Computed properties of Cs4IrS2O2 (P-1)

Cs4IrS2O2 was modelled from Cs4IrO4 (C2/m) by replacing 50% of the O by S in an ordered pattern.

How was it computed?
Structure relaxed by PBEsol in our DFT code. Relaxed separately: the machine-learned potential SevenNet-0.

Computing times, on virtual CPUs of a shared AMD EPYC server
Method | k-points | One run
PBEsol (our DFT code) | 5×5×5 | 2 min on 1 CPU
r2SCAN (our DFT code) | 5×5×5 | 75 s on 2 CPUs
HSEsol (our DFT code) | 3×3×3 | 2.2 min on 2 CPUs
HSE06 (our DFT code) | 5×5×5 | 2 min on 8 CPUs
SevenNet-0 | n/a | under 1 s on 1 CPU
One run is the wall time to compute the 9-atom cell from scratch, at fixed geometry with those k-points, plus any analysis of its bands, orbitals and charges, which differs between methods.

An atom moved by 0.9 Å as the cell relaxed, so its bonds may not be those that it was built with. The formation energy's elemental references include the S8 molecule. Bulk Cs4IrS2O2 was computed with parallel spins. At its relaxed geometry under PBEsol, the lower of two antiparallel starts ends within 15 meV per magnetic atom, so the true order is left open.

Where are the atoms?
{"space_group": "P-1 (No. 2)", "abc_angstrom": [6.414, 6.642, 6.666], "angles": [73.98, 73.86, 78.76], "sites": [["O", "2i", 0.0327, 0.2004, 0.7504], ["S", "2i", 0.6933, 0.2264, 0.162], ["Cs", "2i", 0.136, 0.3556, 0.2613], ["Cs", "2i", 0.5215, 0.2252, 0.7119], ["Ir", "1a", 0, 0, 0]]}

What does the calculation predict?
Property | Method and value
Formation energy (eV/atom) | PBEsol gives −1.013, SevenNet-0 gives −0.993
Spin moment per atom (μB) | PBEsol gives 0.11
Volume per atom (Å³) | PBEsol gives 28.89, SevenNet-0 gives 31.54

It has no band gap in PBEsol, and the states at the Fermi level are mainly Ir d and O p. r2SCAN in our DFT code disagrees on the band gap, giving 0.30 eV. PBEsol+SOC in the program VASP has no result, as its spins turn away from the axis along which they started. r2SCAN-L in the program VASP has no result, as it failed a test of convergence.

What is known of its stability?
At 0 K, r2SCAN in our DFT code finds no imaginary vibration at the zone centre.